Relaxed structures: Li4La2TlIn

In Li4La2TlIn, one Tl atom in 4 was replaced by Si or Zn. All runs used one cell of 32 atoms, in which the atoms and the lattice relaxed.

Li4La2TlIn (R-3m), relaxed in PBE (VASP):
{"group": "R-3m", "cell": {"a": 5.04, "c": 24.695}, "sites": [["In", "3b", 0, 0, 0.5], ["La", "6c", 0, 0, 0.2499], ["Li", "6c", 0, 0, 0.1251], ["Li", "6c", 0, 0, 0.3751], ["Tl", "3a", 0, 0, 0]]}

Si substituting for Tl in Li4La2TlIn (R-3m), 1 in 4, relaxed in PBE (VASP):
{"group": "R-3m", "cell": {"a": 10.001, "c": 24.506}, "sites": [["In", "3b", 0, 0, 0.5], ["In", "9d", 0, 0.5, 0.5], ["La", "6c", 0, 0, 0.2499], ["La", "18h", 0.004, 0.502, 0.7491], ["Li", "6c", 0, 0, 0.1234], ["Li", "6c", 0, 0, 0.3761], ["Li", "18h", 0.0027, 0.5013, 0.1255], ["Li", "18h", 0.0047, 0.5023, 0.6255], ["Si", "3a", 0, 0, 0], ["Tl", "9e", 0, 0.5, 0]]}

Zn substituting for Tl in Li4La2TlIn (R-3m), 1 in 4, relaxed in PBE (VASP):
{"group": "R-3m", "cell": {"a": 10.063, "c": 24.646}, "sites": [["In", "3b", 0, 0, 0.5], ["In", "9d", 0, 0.5, 0.5], ["La", "6c", 0, 0, 0.2499], ["La", "18h", 0.0008, 0.5004, 0.7499], ["Li", "6c", 0, 0, 0.1243], ["Li", "6c", 0, 0, 0.3754], ["Li", "18h", 0.001, 0.5005, 0.1252], ["Li", "18h", 0.0022, 0.5011, 0.6251], ["Tl", "9e", 0, 0.5, 0], ["Zn", "3a", 0, 0, 0]]}
